Relaxed structures: FeCoSi2

Films of FeCoSi2 with (100) faces were cut to different thicknesses. Each has the bulk's composition, and bare surfaces. The in-plane lattice was held at the bulk's, and all atoms relaxed.

FeCoSi2 (P21), spin-polarized, relaxed in PBEsol (GPAW):
{"group": "P2_1", "cell": {"a": 4.418, "b": 4.418, "c": 4.422, "beta": 90.27}, "sites": [["Co", "2a", 0.3612, 0.1393, 0.8927], ["Fe", "2a", 0.1409, 0.859, 0.3888], ["Si", "2a", 0.1568, 0.659, 0.9058], ["Si", "2a", 0.3424, 0.3427, 0.411]]}

The (100) surface of FeCoSi2 (P21), 4.4 Å film, spin-polarized, relaxed in PBEsol (GPAW):
8
Lattice="4.4179 0 0 0 4.4217 0 0 0 16.1624" pbc="T T F"
Si 1.546 0.558 6.664
Fe 0.637 2.758 6.682
Si 2.858 2.702 7.146
Co 3.794 0.52 7.424
Co 1.585 3.923 8.738
Si 0.649 1.742 9.016
Fe 2.846 1.685 9.48
Si 3.755 3.886 9.498
